Relaxed structures: FeS2

Hydrostatic pressure was applied to FeS2. The atoms and the lattice relaxed at each pressure.

FeS2 (Pa-3), relaxed in PBEsol (VASP):
{"group": "Pa-3", "cell": {"a": 5.328}, "sites": [["Fe", "4a", 0, 0, 0], ["S", "8c", 0.1179, 0.6179, 0.8821]]}

FeS2 (Pa-3), at 5 GPa, relaxed in PBEsol (VASP):
{"group": "Pa-3", "cell": {"a": 5.283}, "sites": [["Fe", "4a", 0, 0, 0], ["S", "8c", 0.1181, 0.6181, 0.8819]]}

FeS2 (Pa-3), at 5 GPa, relaxed in PBE (GPAW):
{"group": "Pa-3", "cell": {"a": 5.364}, "sites": [["Fe", "4a", 0, 0, 0], ["S", "8c", 0.1174, 0.6174, 0.8826]]}

FeS2 (Pa-3), at 10 GPa, relaxed in PBEsol (VASP):
{"group": "Pa-3", "cell": {"a": 5.242}, "sites": [["Fe", "4a", 0, 0, 0], ["S", "8c", 0.1182, 0.6182, 0.8818]]}

FeS2 (Pa-3), at 10 GPa, relaxed in PBE (GPAW):
{"group": "Pa-3", "cell": {"a": 5.317}, "sites": [["Fe", "4a", 0, 0, 0], ["S", "8c", 0.1176, 0.6176, 0.8824]]}

FeS2 (Pa-3), at 15 GPa, relaxed in PBEsol (VASP):
{"group": "Pa-3", "cell": {"a": 5.206}, "sites": [["Fe", "4a", 0, 0, 0], ["S", "8c", 0.1183, 0.6183, 0.8817]]}

FeS2 (Pa-3), at 15 GPa, relaxed in PBE (GPAW):
{"group": "Pa-3", "cell": {"a": 5.276}, "sites": [["Fe", "4a", 0, 0, 0], ["S", "8c", 0.1177, 0.6177, 0.8823]]}

FeS2 (Pa-3), at 20 GPa, relaxed in PBEsol (VASP):
{"group": "Pa-3", "cell": {"a": 5.173}, "sites": [["Fe", "4a", 0, 0, 0], ["S", "8c", 0.1184, 0.6184, 0.8816]]}

FeS2 (Pa-3), at 20 GPa, relaxed in PBE (GPAW):
{"group": "Pa-3", "cell": {"a": 5.239}, "sites": [["Fe", "4a", 0, 0, 0], ["S", "8c", 0.1178, 0.6178, 0.8822]]}
